Relaxed structures: VMoSiGe3

In VMoSiGe3, every Si atom was replaced by Al or As. Each began in the structure of VMoSiGe3, and the atoms and the lattice relaxed within its symmetry.

VMoSiGe3 (Cm), relaxed in r2SCAN+SOC (our DFT code):
{"group": "Cm", "cell": {"a": 8.089, "b": 4.613, "c": 9.211, "beta": 90.1}, "sites": [["Ge", "2a", 0.1635, 0, 0.2513], ["Ge", "2a", 0.1644, 0.5, 0.4968], ["Ge", "2a", 0.1645, 0, 0.7488], ["Ge", "2a", 0.3357, 0.5, 0.7576], ["Ge", "2a", 0.3364, 0.5, 0.2434], ["Ge", "2a", 0.3369, 0, 0.0026], ["Mo", "2a", 0, 0.5, 0.7497], ["Mo", "2a", 0.4994, 0.5, 0.5002], ["Si", "2a", 0.157, 0.5, 0.0022], ["Si", "2a", 0.3409, 0, 0.4974], ["V", "2a", 0, 0.5, 0.249], ["V", "2a", 0.0011, 0, 0.0011]]}

VMoAlGe3 (Cm), relaxed in PBEsol (VASP):
{"group": "Cm", "cell": {"a": 8.289, "b": 4.597, "c": 9.198, "beta": 90.24}, "sites": [["Al", "2a", 0.1714, 0.5, 0.9997], ["Al", "2a", 0.3288, 0, 0.4997], ["Ge", "2a", 0.1542, 0.5, 0.4982], ["Ge", "2a", 0.1617, 0, 0.2467], ["Ge", "2a", 0.1627, 0, 0.7538], ["Ge", "2a", 0.3367, 0.5, 0.7495], ["Ge", "2a", 0.3374, 0.5, 0.2508], ["Ge", "2a", 0.3482, 0, 0.0015], ["Mo", "2a", 0.4993, 0.5, 0.4978], ["Mo", "2a", 0.4999, 0, 0.7511], ["V", "2a", 0.0001, 0.5, 0.2474], ["V", "2a", 0.4996, 0.5, 0.0038]]}

VMoAlGe3 (Cm), relaxed in r2SCAN+SOC (our DFT code):
{"group": "Cm", "cell": {"a": 8.294, "b": 4.619, "c": 9.244, "beta": 90.28}, "sites": [["Al", "2a", 0.1716, 0.5, 0.9993], ["Al", "2a", 0.3289, 0, 0.4999], ["Ge", "2a", 0.1539, 0.5, 0.4985], ["Ge", "2a", 0.162, 0, 0.2473], ["Ge", "2a", 0.1628, 0, 0.7534], ["Ge", "2a", 0.3366, 0.5, 0.7495], ["Ge", "2a", 0.3369, 0.5, 0.251], ["Ge", "2a", 0.3483, 0, 0.0012], ["Mo", "2a", 0.4992, 0.5, 0.4975], ["Mo", "2a", 0.4998, 0, 0.7513], ["V", "2a", 0.0002, 0.5, 0.2468], ["V", "2a", 0.4998, 0.5, 0.0045]]}

VMoGe3As (Cm), relaxed in PBEsol (VASP):
{"group": "Cm", "cell": {"a": 8.179, "b": 4.641, "c": 9.274, "beta": 90.01}, "sites": [["As", "2a", 0.1536, 0.5, 0.9968], ["As", "2a", 0.343, 0, 0.5034], ["Ge", "2a", 0.1589, 0, 0.7532], ["Ge", "2a", 0.1616, 0, 0.246], ["Ge", "2a", 0.1664, 0.5, 0.5031], ["Ge", "2a", 0.3353, 0, 0.997], ["Ge", "2a", 0.3383, 0.5, 0.2474], ["Ge", "2a", 0.3409, 0.5, 0.753], ["Mo", "2a", 0.4995, 0, 0.2524], ["Mo", "2a", 0.5, 0.5, 0.4979], ["V", "2a", 0.0027, 0, 0.0016], ["V", "2a", 0.4997, 0, 0.748]]}

VMoGe3As (Cm), relaxed in r2SCAN+SOC (our DFT code):
{"group": "Cm", "cell": {"a": 8.178, "b": 4.673, "c": 9.341, "beta": 90.01}, "sites": [["As", "2a", 0.1524, 0.5, 0.0033], ["As", "2a", 0.3439, 0, 0.4965], ["Ge", "2a", 0.158, 0, 0.2466], ["Ge", "2a", 0.161, 0, 0.7543], ["Ge", "2a", 0.1666, 0.5, 0.4968], ["Ge", "2a", 0.3352, 0, 0.0031], ["Ge", "2a", 0.3391, 0.5, 0.7525], ["Ge", "2a", 0.342, 0.5, 0.2469], ["Mo", "2a", 0.4996, 0, 0.7468], ["Mo", "2a", 0.4999, 0.5, 0.5026], ["V", "2a", 0.0001, 0.5, 0.2525], ["V", "2a", 0.0022, 0, 0.9979]]}

VMoAlGe3 (Cm), held on the lattice of VMoSiGe3, relaxed in r2SCAN (our DFT code):
{"group": "Cm", "cell": {"a": 8.089, "b": 4.613, "c": 9.212, "beta": 90.1}, "sites": [["Al", "2a", 0.1712, 0.5, 0.9997], ["Al", "2a", 0.3293, 0, 0.4996], ["Ge", "2a", 0.1558, 0.5, 0.4983], ["Ge", "2a", 0.1634, 0, 0.248], ["Ge", "2a", 0.1636, 0, 0.7525], ["Ge", "2a", 0.3358, 0.5, 0.7505], ["Ge", "2a", 0.3359, 0.5, 0.2499], ["Ge", "2a", 0.3455, 0, 0.0014], ["Mo", "2a", 0.4981, 0.5, 0.4976], ["Mo", "2a", 0.4997, 0, 0.7514], ["V", "2a", 0.0001, 0.5, 0.2467], ["V", "2a", 0.0014, 0, 0.0043]]}

VMoAlGe3 (Cm), held on the lattice of VMoSiGe3, relaxed in PBEsol (VASP):
{"group": "Cm", "cell": {"a": 8.084, "b": 4.589, "c": 9.164, "beta": 90.09}, "sites": [["Al", "2a", 0.1711, 0.5, 0.0001], ["Al", "2a", 0.3292, 0, 0.4994], ["Ge", "2a", 0.156, 0.5, 0.498], ["Ge", "2a", 0.1631, 0, 0.2473], ["Ge", "2a", 0.1636, 0, 0.753], ["Ge", "2a", 0.3358, 0.5, 0.7505], ["Ge", "2a", 0.3362, 0.5, 0.2498], ["Ge", "2a", 0.3456, 0, 0.0018], ["Mo", "2a", 0.4983, 0.5, 0.4979], ["Mo", "2a", 0.4998, 0, 0.7512], ["V", "2a", 0.0001, 0.5, 0.2473], ["V", "2a", 0.0012, 0, 0.0037]]}

VMoAlGe3 (Cm), held on the lattice of VMoSiGe3, relaxed in r2SCAN+SOC (our DFT code):
{"group": "Cm", "cell": {"a": 8.088, "b": 4.613, "c": 9.211, "beta": 90.1}, "sites": [["Al", "2a", 0.1712, 0.5, 0.9998], ["Al", "2a", 0.3293, 0, 0.4996], ["Ge", "2a", 0.1558, 0.5, 0.4983], ["Ge", "2a", 0.1634, 0, 0.248], ["Ge", "2a", 0.1636, 0, 0.7525], ["Ge", "2a", 0.3358, 0.5, 0.7505], ["Ge", "2a", 0.3359, 0.5, 0.2499], ["Ge", "2a", 0.3455, 0, 0.0014], ["Mo", "2a", 0.4981, 0.5, 0.4976], ["Mo", "2a", 0.4997, 0, 0.7514], ["V", "2a", 0.0001, 0.5, 0.2467], ["V", "2a", 0.0014, 0, 0.0043]]}
